Crystal record: MgZn3La4Sn4 (C2/m)

MgZn3La4Sn4 was built from MgLaSn (I4/mmm) by replacing 75% of the Mg by Zn in an ordered pattern.

Method
Our DFT code relaxed the cell in r2SCAN, with our DFT code's soft PAW datasets, plane waves to 500 eV, Gaussian smearing of 0.1 eV. A copy was also relaxed with PBEsol (our DFT code) and the machine-learned potential PET-OMat-S.

Computing times, on virtual CPUs of a shared AMD EPYC server
Method | k-points | One run
r2SCAN (our DFT code) | 5×5×5 | 2.4 min on 1 CPU
PBEsol (our DFT code) | 5×5×5 | 1.9 min on 1 CPU
r2SCAN+SOC (our DFT code) | 5×5×5 | 86 s on 4 CPUs
PET-OMat-S | n/a | under 1 s on 1 CPU
One run is the wall time to compute the 12-atom cell from scratch, at fixed geometry with those k-points, plus any analysis of its bands, orbitals and charges, which differs between methods.

The density of states is a broadened average over interpolated bands, and can be 20% or more from the value at the Fermi level itself.

Structure
The crystal is monoclinic (C2/m). Its primitive cell in extended XYZ format, in Å:
12
Lattice="-4.4988 4.5355 0 -4.4997 -4.5363 0 -2.2498 -2.2682 7.9605" pbc="T T T"
Zn -4.499 2.268 0
Zn -4.499 -2.268 0
Zn -2.25 0 0
Mg -6.749 -0.001 0
Sn -9.007 -0.016 5.948
Sn -4.491 0.015 5.948
Sn -6.741 -2.253 2.012
Sn -6.757 2.252 2.012
La -4.54 -4.545 2.53
La -4.459 0.008 2.53
La -6.709 -2.26 5.43
La -2.29 -2.276 5.43

Properties
Property | Method and value
Formation energy (eV/atom) | r2SCAN gives −0.597, PBEsol gives −0.553, PET-OMat-S gives −0.556
Volume per atom (Å³) | r2SCAN gives 27.08, PBEsol gives 25.95, PET-OMat-S gives 27.28
Bulk modulus (GPa) | r2SCAN gives 56, PBEsol gives 59, PET-OMat-S gives 53
Density of states within 0.4 eV of E_F (states/eV per atom) | r2SCAN gives 0.48, PBEsol gives 0.56

It has no band gap in r2SCAN, and the states at the Fermi level are mainly La d and Sn p. PBEsol in the program GPAW has no result, as it didn't converge within the allowed steps.

Stability
At 0 K, PBEsol finds no imaginary vibration at the zone centre. Its r2SCAN energy of mixing from MgLaSn and ZnLaSn in the I4/mmm structure is +4 meV/atom.